Relaxed structures: Ga3PAsSb

One point defect at a time was put into Ga3PAsSb: P-on-Ga antisite (next to 3 As and 1 P); As vacancy (site 1 of 2); As vacancy (site 2 of 2). The perfect cell has 36 atoms. Its lattice was held, and the atoms relaxed.

Ga3PAsSb (P3m1), relaxed in r2SCAN+D3(BJ)-ATM:
{"group": "P3m1", "cell": {"a": 4.052, "c": 19.878}, "sites": [["As", "1a", 0, 0, 0.6189], ["As", "1c", "2/3", "1/3", 0.9644], ["Ga", "1a", 0, 0, 0.0042], ["Ga", "1a", 0, 0, 0.4956], ["Ga", "1b", "1/3", "2/3", 0.1587], ["Ga", "1b", "1/3", "2/3", 0.6588], ["Ga", "1c", "2/3", "1/3", 0.3422], ["Ga", "1c", "2/3", "1/3", 0.8421], ["P", "1a", 0, 0, 0.1229], ["P", "1c", "2/3", "1/3", 0.4601], ["Sb", "1b", "1/3", "2/3", 0.2911], ["Sb", "1b", "1/3", "2/3", 0.7911]]}

A neutral P-on-Ga antisite (next to 3 As and 1 P) in Ga3PAsSb (P3m1), 36-atom cell, spin-polarized, relaxed in r2SCAN:
{"group": "P31m", "cell": {"a": 7.048, "c": 19.977}, "sites": [["As", "1a", 0, 0, 0.6187], ["As", "2b", "1/3", "2/3", 0.6192], ["As", "3c", 0, 0.3475, 0.9661], ["Ga", "1a", 0, 0, 0.4951], ["Ga", "2b", "1/3", "2/3", 0.006], ["Ga", "2b", "1/3", "2/3", 0.4956], ["Ga", "3c", 0, 0.3334, 0.8438], ["Ga", "3c", 0, 0.3346, 0.3413], ["Ga", "3c", 0, 0.6658, 0.1568], ["Ga", "3c", 0, 0.6671, 0.6595], ["P", "1a", 0, 0, 0.0021], ["P", "1a", 0, 0, 0.1176], ["P", "2b", "1/3", "2/3", 0.1234], ["P", "3c", 0, 0.3341, 0.4594], ["Sb", "3c", 0, 0.6668, 0.7927], ["Sb", "3c", 0, 0.6687, 0.2898]]}

A neutral P-on-Ga antisite (next to 3 As and 1 P) in Ga3PAsSb (P3m1), 36-atom cell, spin-polarized, relaxed in PBEsol:
{"group": "P31m", "cell": {"a": 7.031, "c": 19.931}, "sites": [["As", "1a", 0, 0, 0.6184], ["As", "2b", "1/3", "2/3", 0.6189], ["As", "3c", 0, 0.3434, 0.9664], ["Ga", "1a", 0, 0, 0.4942], ["Ga", "2b", "1/3", "2/3", 0.0069], ["Ga", "2b", "1/3", "2/3", 0.4949], ["Ga", "3c", 0, 0.3326, 0.8436], ["Ga", "3c", 0, 0.335, 0.3418], ["Ga", "3c", 0, 0.6661, 0.1571], ["Ga", "3c", 0, 0.6669, 0.6586], ["P", "1a", 0, 0, 0.0025], ["P", "1a", 0, 0, 0.1176], ["P", "2b", "1/3", "2/3", 0.1243], ["P", "3c", 0, 0.3342, 0.4598], ["Sb", "3c", 0, 0.6663, 0.7921], ["Sb", "3c", 0, 0.6692, 0.2899]]}

A neutral P-on-Ga antisite (next to 3 As and 1 P) in Ga3PAsSb (P3m1), 36-atom cell, spin-polarized, relaxed in r2SCAN+D3(BJ)-ATM:
{"group": "P31m", "cell": {"a": 7.019, "c": 19.878}, "sites": [["As", "1a", 0, 0, 0.6187], ["As", "2b", "1/3", "2/3", 0.6193], ["As", "3c", 0, 0.3475, 0.9664], ["Ga", "1a", 0, 0, 0.495], ["Ga", "2b", "1/3", "2/3", 0.0062], ["Ga", "2b", "1/3", "2/3", 0.4956], ["Ga", "3c", 0, 0.3334, 0.8441], ["Ga", "3c", 0, 0.3348, 0.3412], ["Ga", "3c", 0, 0.6662, 0.1565], ["Ga", "3c", 0, 0.6671, 0.6595], ["P", "1a", 0, 0, 0.0014], ["P", "1a", 0, 0, 0.1171], ["P", "2b", "1/3", "2/3", 0.1237], ["P", "3c", 0, 0.3341, 0.4595], ["Sb", "3c", 0, 0.6669, 0.7927], ["Sb", "3c", 0, 0.669, 0.2895]]}

A neutral As vacancy (site 1 of 2) in Ga3PAsSb (P3m1), 36-atom cell, relaxed in r2SCAN:
{"group": "P31m", "cell": {"a": 7.048, "c": 19.977}, "sites": [["As", "2b", "1/3", "2/3", 0.621], ["As", "3c", 0, 0.3345, 0.9621], ["Ga", "1a", 0, 0, 0.0028], ["Ga", "1a", 0, 0, 0.5142], ["Ga", "2b", "1/3", "2/3", 0.0032], ["Ga", "2b", "1/3", "2/3", 0.4995], ["Ga", "3c", 0, 0.3279, 0.3481], ["Ga", "3c", 0, 0.3324, 0.8385], ["Ga", "3c", 0, 0.6661, 0.1598], ["Ga", "3c", 0, 0.7024, 0.6473], ["P", "1a", 0, 0, 0.123], ["P", "2b", "1/3", "2/3", 0.1229], ["P", "3c", 0, 0.3299, 0.466], ["Sb", "3c", 0, 0.6635, 0.294], ["Sb", "3c", 0, 0.6697, 0.7838]]}

A neutral As vacancy (site 1 of 2) in Ga3PAsSb (P3m1), 36-atom cell, relaxed in PBEsol:
{"group": "P31m", "cell": {"a": 7.031, "c": 19.931}, "sites": [["As", "2b", "1/3", "2/3", 0.6239], ["As", "3c", 0, 0.3346, 0.9619], ["Ga", "1a", 0, 0, 0.0029], ["Ga", "1a", 0, 0, 0.5136], ["Ga", "2b", "1/3", "2/3", 0.0034], ["Ga", "2b", "1/3", "2/3", 0.5021], ["Ga", "3c", 0, 0.3274, 0.3494], ["Ga", "3c", 0, 0.3315, 0.8381], ["Ga", "3c", 0, 0.6661, 0.1601], ["Ga", "3c", 0, 0.7195, 0.643], ["P", "1a", 0, 0, 0.1234], ["P", "2b", "1/3", "2/3", 0.1233], ["P", "3c", 0, 0.3304, 0.4674], ["Sb", "3c", 0, 0.6631, 0.2945], ["Sb", "3c", 0, 0.6695, 0.781]]}

A neutral As vacancy (site 1 of 2) in Ga3PAsSb (P3m1), 36-atom cell, relaxed in r2SCAN+D3(BJ)-ATM:
{"group": "P31m", "cell": {"a": 7.019, "c": 19.878}, "sites": [["As", "2b", "1/3", "2/3", 0.6214], ["As", "3c", 0, 0.3346, 0.9618], ["Ga", "1a", 0, 0, 0.0025], ["Ga", "1a", 0, 0, 0.5162], ["Ga", "2b", "1/3", "2/3", 0.003], ["Ga", "2b", "1/3", "2/3", 0.4996], ["Ga", "3c", 0, 0.3273, 0.3485], ["Ga", "3c", 0, 0.3323, 0.8381], ["Ga", "3c", 0, 0.6661, 0.1597], ["Ga", "3c", 0, 0.7054, 0.6467], ["P", "1a", 0, 0, 0.123], ["P", "2b", "1/3", "2/3", 0.1229], ["P", "3c", 0, 0.3292, 0.4666], ["Sb", "3c", 0, 0.6631, 0.294], ["Sb", "3c", 0, 0.6699, 0.7832]]}

A neutral As vacancy (site 2 of 2) in Ga3PAsSb (P3m1), 36-atom cell, relaxed in r2SCAN:
{"group": "P31m", "cell": {"a": 7.048, "c": 19.977}, "sites": [["As", "2b", "1/3", "2/3", 0.9568], ["As", "3c", 0, 0.6641, 0.6183], ["Ga", "1a", 0, 0, 0.3409], ["Ga", "1a", 0, 0, 0.9639], ["Ga", "2b", "1/3", "2/3", 0.3395], ["Ga", "2b", "1/3", "2/3", 0.8341], ["Ga", "3c", 0, 0.3294, 0.66], ["Ga", "3c", 0, 0.3325, 0.152], ["Ga", "3c", 0, 0.6624, 0.995], ["Ga", "3c", 0, 0.6649, 0.4949], ["P", "1a", 0, 0, 0.4591], ["P", "2b", "1/3", "2/3", 0.4574], ["P", "3c", 0, 0.6664, 0.1156], ["Sb", "3c", 0, 0.2781, 0.793], ["Sb", "3c", 0, 0.3324, 0.2863]]}

A neutral As vacancy (site 2 of 2) in Ga3PAsSb (P3m1), 36-atom cell, relaxed in PBEsol:
{"group": "P31m", "cell": {"a": 7.031, "c": 19.931}, "sites": [["As", "2b", "1/3", "2/3", 0.9568], ["As", "3c", 0, 0.6639, 0.6207], ["Ga", "1a", 0, 0, 0.3411], ["Ga", "1a", 0, 0, 0.9431], ["Ga", "2b", "1/3", "2/3", 0.3402], ["Ga", "2b", "1/3", "2/3", 0.8339], ["Ga", "3c", 0, 0.3288, 0.663], ["Ga", "3c", 0, 0.3333, 0.1508], ["Ga", "3c", 0, 0.6651, 0.4964], ["Ga", "3c", 0, 0.6698, 0.9932], ["P", "1a", 0, 0, 0.4599], ["P", "2b", "1/3", "2/3", 0.4587], ["P", "3c", 0, 0.6688, 0.1139], ["Sb", "3c", 0, 0.2746, 0.797], ["Sb", "3c", 0, 0.333, 0.2858]]}

A neutral As vacancy (site 2 of 2) in Ga3PAsSb (P3m1), 36-atom cell, relaxed in r2SCAN+D3(BJ)-ATM:
{"group": "P31m", "cell": {"a": 7.019, "c": 19.878}, "sites": [["As", "2b", "1/3", "2/3", 0.9568], ["As", "3c", 0, 0.6639, 0.6188], ["Ga", "1a", 0, 0, 0.3409], ["Ga", "1a", 0, 0, 0.961], ["Ga", "2b", "1/3", "2/3", 0.3396], ["Ga", "2b", "1/3", "2/3", 0.8341], ["Ga", "3c", 0, 0.3293, 0.6605], ["Ga", "3c", 0, 0.3327, 0.1516], ["Ga", "3c", 0, 0.6634, 0.9946], ["Ga", "3c", 0, 0.6649, 0.4951], ["P", "1a", 0, 0, 0.4594], ["P", "2b", "1/3", "2/3", 0.4577], ["P", "3c", 0, 0.6668, 0.1153], ["Sb", "3c", 0, 0.277, 0.7938], ["Sb", "3c", 0, 0.3325, 0.286]]}
